Relaxed structures: Bi

Films of Bi were cut with (0001), (10-10), (11-20) or (10-11) faces. Each has the bulk's composition, and bare surfaces. The in-plane lattice was held at the bulk's, and all atoms relaxed.

Bi (P63/mmc), relaxed in GAM (VASP) (doubtful: it relaxed to a cell whose proportions differ from the given one's by over 8%):
{"group": "P6_3/mmc", "cell": {"a": 5.471, "c": 7.841}, "sites": [["Bi", "4f", "1/3", "2/3", 0.0504]]}

The (0001) surface of Bi (P63/mmc), 10.4 Å film, relaxed in r2SCAN (VASP):
6
Lattice="5.4057 0 0 -2.7028 4.6814 0 0 0 20.3306" pbc="T T F"
Bi 2.703 1.56 6.917
Bi 0 3.121 6.917
Bi 2.703 1.56 10.165
Bi 0 3.121 10.165
Bi 2.703 1.56 13.414
Bi 0 3.121 13.414

The (0001) surface of Bi (P63/mmc), 10.4 Å film, relaxed in PBEsol (VASP):
6
Lattice="5.3661 0 0 -2.6831 4.6472 0 0 0 20.3306" pbc="T T F"
Bi 2.683 1.549 6.943
Bi 0 3.098 6.943
Bi 2.683 1.549 10.165
Bi 0 3.098 10.165
Bi 2.683 1.549 13.388
Bi 0 3.098 13.387

The (0001) surface of Bi (P63/mmc), 10.4 Å film, relaxed in GAM (VASP):
6
Lattice="5.4679 0 0 -2.734 4.7354 0 0 0 20.3306" pbc="T T F"
Bi 2.734 1.578 6.809
Bi 0 3.157 6.809
Bi 2.734 1.578 10.165
Bi 0 3.157 10.165
Bi 2.734 1.578 13.521
Bi 0 3.157 13.521

The (10-10) surface of Bi (P63/mmc), 9.3 Å film, relaxed in r2SCAN (VASP):
8
Lattice="5.4057 0 0 0 7.1145 0 0 0 19.2005" pbc="T T F"
Bi 2.703 3.881 6.502
Bi 2.703 6.791 6.502
Bi 0 0.241 8.034
Bi 0 3.316 8.034
Bi 0 3.798 11.167
Bi 0 6.873 11.167
Bi 2.703 0.323 12.698
Bi 2.703 3.234 12.698

The (10-10) surface of Bi (P63/mmc), 9.3 Å film, relaxed in PBEsol (VASP):
8
Lattice="5.3661 0 0 0 6.9208 0 0 0 19.2005" pbc="T T F"
Bi 2.683 3.735 6.528
Bi 2.683 6.647 6.528
Bi 0 0.197 8.049
Bi 0 3.264 8.049
Bi 0 3.657 11.151
Bi 0 6.724 11.151
Bi 2.683 0.274 12.672
Bi 2.683 3.186 12.672

The (10-10) surface of Bi (P63/mmc), 9.3 Å film, relaxed in GAM (VASP):
8
Lattice="5.4679 0 0 0 7.8486 0 0 0 19.2005" pbc="T T F"
Bi 2.734 4.395 6.469
Bi 2.734 7.378 6.469
Bi 0 0.365 8.017
Bi 0 3.559 8.017
Bi 0 4.29 11.184
Bi 0 7.483 11.184
Bi 2.734 0.47 12.732
Bi 2.734 3.454 12.732

The (11-20) surface of Bi (P63/mmc), 10.7 Å film, relaxed in r2SCAN (VASP):
16
Lattice="7.1145 0 0 0 9.3629 0 0 0 21.0547" pbc="T T F"
Bi 3.834 1.471 6.591
Bi 6.838 1.471 6.591
Bi 0.277 7.892 6.591
Bi 3.281 7.892 6.591
Bi 0.258 3.064 9.172
Bi 3.299 3.064 9.172
Bi 3.815 6.299 9.172
Bi 6.856 6.299 9.172
Bi 3.815 1.618 11.883
Bi 6.856 1.618 11.883
Bi 0.258 7.745 11.883
Bi 3.299 7.745 11.883
Bi 0.277 3.21 14.464
Bi 3.281 3.21 14.464
Bi 3.834 6.152 14.464
Bi 6.838 6.152 14.464

The (11-20) surface of Bi (P63/mmc), 10.7 Å film, relaxed in PBEsol (VASP):
16
Lattice="6.9208 0 0 0 9.2944 0 0 0 21.0547" pbc="T T F"
Bi 3.69 1.468 6.593
Bi 6.692 1.468 6.593
Bi 0.229 7.826 6.593
Bi 3.231 7.826 6.593
Bi 0.212 3.046 9.177
Bi 3.249 3.046 9.177
Bi 3.672 6.248 9.177
Bi 6.709 6.248 9.177
Bi 3.672 1.601 11.877
Bi 6.709 1.601 11.877
Bi 0.212 7.694 11.877
Bi 3.249 7.694 11.877
Bi 0.229 3.179 14.461
Bi 3.231 3.179 14.461
Bi 3.69 6.115 14.461
Bi 6.692 6.115 14.461

The (11-20) surface of Bi (P63/mmc), 10.7 Å film, relaxed in GAM (VASP):
16
Lattice="7.8486 0 0 0 9.4708 0 0 0 21.0547" pbc="T T F"
Bi 4.346 1.489 6.53
Bi 7.427 1.489 6.53
Bi 0.422 7.982 6.53
Bi 3.503 7.982 6.53
Bi 0.392 3.105 9.147
Bi 3.533 3.105 9.147
Bi 4.316 6.366 9.147
Bi 7.457 6.366 9.147
Bi 4.316 1.63 11.908
Bi 7.457 1.63 11.908
Bi 0.392 7.84 11.908
Bi 3.533 7.84 11.908
Bi 0.422 3.246 14.524
Bi 3.503 3.246 14.524
Bi 4.346 6.224 14.524
Bi 7.427 6.224 14.524

The (10-11) surface of Bi (P63/mmc), 7.7 Å film, relaxed in r2SCAN (VASP):
8
Lattice="5.4057 0 0 -2.7028 8.5161 0 0 0 19.2022" pbc="T T F"
Bi 0 4.71 6.612
Bi 2.703 0.773 7.058
Bi 0 2.103 8.14
Bi 0 6.772 8.718
Bi 2.703 7.046 10.484
Bi 0 3.198 11.063
Bi 2.703 4.528 12.144
Bi 0 0.592 12.591

The (10-11) surface of Bi (P63/mmc), 7.7 Å film, relaxed in PBEsol (VASP):
8
Lattice="5.3661 0 0 -2.6831 8.3363 0 0 0 19.2022" pbc="T T F"
Bi 0 4.543 6.629
Bi 2.683 0.729 7.07
Bi 0 1.974 8.181
Bi 0 6.58 8.743
Bi 2.683 6.946 10.459
Bi 0 3.215 11.021
Bi 2.683 4.461 12.132
Bi 0 0.646 12.573

The (10-11) surface of Bi (P63/mmc), 7.7 Å film, relaxed in GAM (VASP):
8
Lattice="5.4679 0 0 -2.734 9.1518 0 0 0 19.2022" pbc="T T F"
Bi 0 5.182 6.543
Bi 2.734 0.918 7.01
Bi 0 2.449 8.046
Bi 0 7.402 8.643
Bi 2.734 7.446 10.56
Bi 0 3.248 11.156
Bi 2.734 4.779 12.192
Bi 0 0.515 12.659
